Pb2ZnF6 (I4/mmm)

Pb2ZnF6 was modelled from Ba2CaCl6 (I4/mmm; itself made from Ba2ZnF6 by substitution) by replacing Ba by Pb, then replacing Ca by Zn, then replacing Cl by F.

rVV10: plane-wave DFT (VASP), gave the structure
r2SCAN+rVV10: meta-GGA DFT (our DFT code), relaxed for itself
LDA: plane-wave DFT (our DFT code), relaxed for itself

Computing times, on virtual CPUs of a shared Intel Xeon (Granite Rapids) server
Method | k-points | One run
rVV10 (VASP) | 7×7×7 | not given
LDA (our DFT code) | 7×7×7 | 23 s on 1 CPU
r2SCAN+rVV10 (our DFT code) | 7×7×7 | 43 s on 1 CPU
One run is the wall time to compute the 9-atom cell from scratch, at fixed geometry with those k-points, plus any analysis of its bands, orbitals and charges, which differs between methods.

A machine-learned potential finds that this structure, once disturbed, distorts and gains at least 26 meV per atom. Spin-orbit coupling is left out of the properties listed below, though the crystal holds Pb. The geometry comes from the rVV10 functional, which tends to make lattice constants too large, by up to about 3%.

The crystal is tetragonal (I4/mmm). Its primitive cell in POSCAR format:
Pb2ZnF6
1.0
0 -4.0272 0
-4.0272 0 0
2.0136 -2.0136 -7.8984
F Zn Pb
6 1 2
Direct
0.6287 0.3713 0.7427
0.3713 0.6287 0.2573
0.5 0 0
0.25 0.25 0.5
0.75 0.75 0.5
0 0.5 0
0.5 0.5 0
0.8455 0.1545 0.3091
0.1545 0.8455 0.6909

Zn has 6 F at 2.01 to 2.03 Å; Pb has 4 F at 2.52 Å.

Band gap (eV): r2SCAN+rVV10 gives 4.02, LDA gives 3.42
Volume per atom (Å³): rVV10 gives 14.23, r2SCAN+rVV10 gives 13.48, LDA gives 12.96
Harmonic-mean electron mass (m_e): LDA gives 0.802
Harmonic-mean hole mass (m_e): LDA gives 1.11
Highest TO phonon at Γ (cm⁻¹): LDA gives 522

At 0 K, rVV10 in our DFT code finds it unstable, with imaginary vibration at the zone centre (down to 47i cm⁻¹).